Magnetic moments of Eu4Ir7As6 (Im-3m)

The starting structure is that of Tb4Rh7Sb6 (Im-3m), with Tb replaced by Eu, Rh replaced by Ir, and Sb replaced by As.

VASP relaxed the atoms and the lattice in PBE+U, with PBE PAW potentials (As, Eu, Ir), a 520 eV cutoff, Gaussian smearing of 0.1 eV, U = 6 eV on Eu f and 5×5×5 k-points along the computed cell's own vectors. The spins are collinear and spin–orbit coupling is left out, so no moment has an orbital part. An atom's moment is the part within a sphere round it, so the atoms' moments needn't add up to the cell's. In a test, a search of spin orders like the one below ended with antiparallel spins for three in four known antiferromagnets, and with parallel ones for seven in eight ferromagnets.

Computing times, on virtual CPUs of a shared server
Method | k-points | Work | Runs | Total CPU time
PBE+U (VASP) | 5×5×5 | 1 cell of 17 atoms, relaxed | 4 | 16 h
A total includes any relaxation, mostly from another method's geometry, and further runs for band edges, spin states, other properties or references, whose cells and meshes can differ.

The PBE+U formation energy is against the pure elements, each relaxed by the same method, and has no fitted corrections. In a test on known compounds, such values lay typically 0.05 eV per atom from measured enthalpies, and over 0.18 in one case of ten. It doesn't show whether the crystal is stable against other compounds.

The crystal is cubic (Im-3m). Its 17-atom cell in fractional coordinates:
a, b, c = 7.428, 7.428, 7.428 Å; α, β, γ = 109.47°, 109.47°, 109.47°
As 0.6746 0.6746 0
As 0.3254 0 0.3254
As 0 0.3254 0.3254
As 0.3254 0.3254 0
As 0.6746 0 0.6746
As 0 0.6746 0.6746
Eu 0 0 0.5
Eu 0 0.5 0
Eu 0.5 0 0
Eu 0.5 0.5 0.5
Ir 0 0 0
Ir 0.75 0.25 0.5
Ir 0.75 0.5 0.25
Ir 0.5 0.25 0.75
Ir 0.25 0.5 0.75
Ir 0.25 0.75 0.5
Ir 0.5 0.75 0.25

Spin moments in μB, in the same order of atoms:
PBE+U: −0.01 −0.01 −0.01 −0.01 −0.01 −0.01 6.65 6.65 6.65 6.65 −0.08 −0.04 −0.04 −0.04 −0.04 −0.04 −0.04

Net spin moment of the 17-atom cell: PBE+U gives 27.47 μB
Formation energy: PBE+U gives −0.537 eV/atom
Volume: PBE+U gives 18.56 Å³ per atom

In PBE+U the state given has parallel spins, and no gap or one of under 0.1 eV. Its spins started with sizes of 7 μB on Eu. The crystal was first relaxed from a start with parallel spins, and two other patterns of signs were then tried at that geometry. The first state is the one given. The nearest other had antiparallel spins that don't cancel, with a net moment of 13.74 μB for this cell, and lay 4 meV per atom of Eu above it. So small a difference leaves the true order open. The relaxation kept the symmetry of the atoms and their starting spins. Any distortions of under 0.02 Å were then averaged out.